Relaxed structures: Zr3Se4Te2

Sheets with different numbers of (001) layers were taken from layered Zr3Se4Te2, stacked as in the bulk. Indices refer to the conventional cell of the ordered crystal (C2/m). On the hexagonal axes of the simpler crystal in which Se and Te aren't told apart, (001) is of the type {0001}. Each sheet stands free in vacuum, and its atoms and in-plane lattice relaxed.

Zr3Se4Te2 (C2/m), relaxed in rVV10:
{"group": "C2/m", "cell": {"a": 20.161, "b": 3.881, "c": 6.463, "beta": 90.33}, "sites": [["Se", "4i", 0.0572, 0.5, 0.2398], ["Se", "4i", 0.2214, 0, 0.2439], ["Te", "4i", 0.1107, 0, 0.7091], ["Zr", "2a", 0, 0, 0], ["Zr", "4i", 0.168, 0.5, 0.0047]]}

A sheet of Zr3Se4Te2 (C2/m), 1 layer, relaxed in r2SCAN+D3(BJ):
9
Lattice="10.2052 -0.0045 0 -0.7309 3.7971 0 0 0 16.7601" pbc="T T F"
Te 2.179 0.419 6.5
Se 8.71 1.676 6.885
Se 5.156 2.961 6.868
Zr 0 0 8.38
Zr 6.535 1.258 8.391
Zr 2.94 2.535 8.369
Se 4.319 0.831 9.892
Se 0.765 2.116 9.875
Te 7.296 3.373 10.26

A sheet of Zr3Se4Te2 (C2/m), 1 layer, relaxed in rVV10:
9
Lattice="10.2769 0.0008 0 -0.734 3.8134 0 0 0 16.7601" pbc="T T F"
Te 2.195 0.422 6.472
Se 8.776 1.689 6.846
Se 5.184 2.975 6.83
Zr 0 0 8.38
Zr 6.582 1.267 8.373
Zr 2.96 2.547 8.387
Se 4.359 0.839 9.93
Se 0.767 2.125 9.914
Te 7.348 3.392 10.288

A sheet of Zr3Se4Te2 (C2/m), 2 layers, relaxed in r2SCAN+D3(BJ):
18
Lattice="10.1916 -0.0049 0 -0.73 3.7928 0 0 0 23.2225" pbc="T T F"
Te 2.198 0.423 6.504
Se 8.705 1.676 6.862
Se 5.147 2.957 6.861
Zr 0.007 0.001 8.358
Zr 6.535 1.258 8.38
Zr 2.945 2.534 8.384
Se 4.332 0.834 9.908
Se 0.76 2.113 9.868
Te 7.299 3.372 10.235
Te 2.127 0.409 12.988
Se 5.093 2.947 13.314
Se 8.665 1.668 13.355
Zr 6.48 1.247 14.839
Zr 2.89 2.523 14.843
Zr 9.418 3.78 14.864
Se 4.278 0.823 16.362
Se 0.72 2.105 16.36
Te 7.227 3.358 16.719

A sheet of Zr3Se4Te2 (C2/m), 2 layers, relaxed in rVV10:
18
Lattice="10.2697 0.0004 0 -0.7336 3.8115 0 0 0 23.2225" pbc="T T F"
Te 2.212 0.426 6.471
Se 8.772 1.689 6.82
Se 5.176 2.973 6.819
Zr 0.004 0.001 8.353
Zr 6.584 1.267 8.359
Zr 2.966 2.547 8.396
Se 4.371 0.841 9.946
Se 0.761 2.123 9.903
Te 7.352 3.392 10.261
Te 2.147 0.413 12.962
Se 8.739 1.682 13.319
Se 5.128 2.963 13.276
Zr 6.533 1.258 14.827
Zr 2.916 2.538 14.863
Zr 9.496 3.804 14.869
Se 4.324 0.832 16.404
Se 0.727 2.116 16.403
Te 7.287 3.379 16.752
